Relaxed structures: La5Y3Sb8

In La5Y3Sb8, every Y atom was replaced by Sc, Tb, Er or Lu. Each began in the structure of La5Y3Sb8, and the atoms and the lattice relaxed within its symmetry.

La5Sc3Sb8 (R-3m), relaxed in PBEsol (VASP):
{"group": "R-3m", "cell": {"a": 8.829, "c": 21.402}, "sites": [["La", "3a", 0, 0, 0], ["La", "3b", 0, 0, 0.5], ["La", "9d", 0, 0.5, 0.5], ["Sb", "6c", 0, 0, 0.2592], ["Sb", "18h", 0.0128, 0.5064, 0.2565], ["Sc", "9e", 0, 0.5, 0]]}

La5Lu3Sb8 (R-3m), relaxed in PBEsol (VASP):
{"group": "R-3m", "cell": {"a": 8.915, "c": 21.673}, "sites": [["La", "3a", 0, 0, 0], ["La", "3b", 0, 0, 0.5], ["La", "9d", 0, 0.5, 0.5], ["Lu", "9e", 0, 0.5, 0], ["Sb", "6c", 0, 0, 0.2563], ["Sb", "18h", 0.0086, 0.5043, 0.2543]]}

La5Sc3Sb8 (R-3m), held on the lattice of La5Y3Sb8, relaxed in r2SCAN (VASP):
{"group": "R-3m", "cell": {"a": 9.1, "c": 22.265}, "sites": [["La", "3a", 0, 0, 0], ["La", "3b", 0, 0, 0.5], ["La", "9d", 0, 0.5, 0.5], ["Sb", "6c", 0, 0, 0.2588], ["Sb", "18h", 0.0119, 0.5059, 0.256], ["Sc", "9e", 0, 0.5, 0]]}

La5Sc3Sb8 (R-3m), held on the lattice of La5Y3Sb8, relaxed in PBEsol (VASP):
{"group": "R-3m", "cell": {"a": 8.963, "c": 21.867}, "sites": [["La", "3a", 0, 0, 0], ["La", "3b", 0, 0, 0.5], ["La", "9d", 0, 0.5, 0.5], ["Sb", "6c", 0, 0, 0.2591], ["Sb", "18h", 0.0124, 0.5062, 0.2562], ["Sc", "9e", 0, 0.5, 0]]}
